Relaxed structures: Nb5MoRu4

In Nb5MoRu4, every Ru atom was replaced by Co, Cu or Pt. Each began in the structure of Nb5MoRu4, and the atoms and the lattice relaxed within its symmetry.

Nb5MoRu4 (P4/mmm), unstable to distortion according to a learned potential, relaxed in PBEsol (Quantum ESPRESSO):
{"group": "P4/mmm", "cell": {"a": 3.177, "c": 15.457}, "sites": [["Mo", "1d", 0.5, 0.5, 0.5], ["Nb", "1a", 0, 0, 0], ["Nb", "2g", 0, 0, 0.1969], ["Nb", "2g", 0, 0, 0.4004], ["Ru", "2h", 0.5, 0.5, 0.0986], ["Ru", "2h", 0.5, 0.5, 0.295]]}

Nb5MoRu4 (P4/mmm), unstable to distortion according to a learned potential, relaxed in vdW-DF3-opt2 (Quantum ESPRESSO):
{"group": "P4/mmm", "cell": {"a": 3.194, "c": 15.529}, "sites": [["Mo", "1d", 0.5, 0.5, 0.5], ["Nb", "1a", 0, 0, 0], ["Nb", "2g", 0, 0, 0.197], ["Nb", "2g", 0, 0, 0.4004], ["Ru", "2h", 0.5, 0.5, 0.0986], ["Ru", "2h", 0.5, 0.5, 0.2949]]}

Nb5MoCo4 (P4/mmm), relaxed in PBEsol (Quantum ESPRESSO):
{"group": "P4/mmm", "cell": {"a": 3.172, "c": 14.158}, "sites": [["Co", "2h", 0.5, 0.5, 0.0955], ["Co", "2h", 0.5, 0.5, 0.2867], ["Mo", "1d", 0.5, 0.5, 0.5], ["Nb", "1a", 0, 0, 0], ["Nb", "2g", 0, 0, 0.1901], ["Nb", "2g", 0, 0, 0.3909]]}

Nb5MoCu4 (P4/mmm), unstable to distortion according to a learned potential, relaxed in PBEsol (Quantum ESPRESSO):
{"group": "P4/mmm", "cell": {"a": 3.284, "c": 13.859}, "sites": [["Cu", "2h", 0.5, 0.5, 0.0983], ["Cu", "2h", 0.5, 0.5, 0.2917], ["Mo", "1d", 0.5, 0.5, 0.5], ["Nb", "1a", 0, 0, 0], ["Nb", "2g", 0, 0, 0.1909], ["Nb", "2g", 0, 0, 0.3927]]}

Nb5MoPt4 (P4/mmm), unstable to distortion according to a learned potential, relaxed in PBEsol (Quantum ESPRESSO):
{"group": "P4/mmm", "cell": {"a": 3.405, "c": 14.128}, "sites": [["Mo", "1d", 0.5, 0.5, 0.5], ["Nb", "1a", 0, 0, 0], ["Nb", "2g", 0, 0, 0.1953], ["Nb", "2g", 0, 0, 0.3973], ["Pt", "2h", 0.5, 0.5, 0.0979], ["Pt", "2h", 0.5, 0.5, 0.2928]]}

Nb5MoPt4 (P4/mmm), unstable to distortion according to a learned potential, relaxed in vdW-DF3-opt2 (Quantum ESPRESSO):
{"group": "P4/mmm", "cell": {"a": 3.422, "c": 14.208}, "sites": [["Mo", "1d", 0.5, 0.5, 0.5], ["Nb", "1a", 0, 0, 0], ["Nb", "2g", 0, 0, 0.1954], ["Nb", "2g", 0, 0, 0.3977], ["Pt", "2h", 0.5, 0.5, 0.098], ["Pt", "2h", 0.5, 0.5, 0.2931]]}

Nb5MoCo4 (P4/mmm), held on the lattice of Nb5MoRu4, spin-polarized, relaxed in r2SCAN (VASP) (doubtful: the cells may be in different spin or electronic states, so their differences needn't come from the stated change):
{"group": "P4/mmm", "cell": {"a": 3.198, "c": 15.618}, "sites": [["Co", "2h", 0.5, 0.5, 0.0983], ["Co", "2h", 0.5, 0.5, 0.2965], ["Mo", "1d", 0.5, 0.5, 0.5], ["Nb", "1a", 0, 0, 0], ["Nb", "2g", 0, 0, 0.1975], ["Nb", "2g", 0, 0, 0.3967]]}
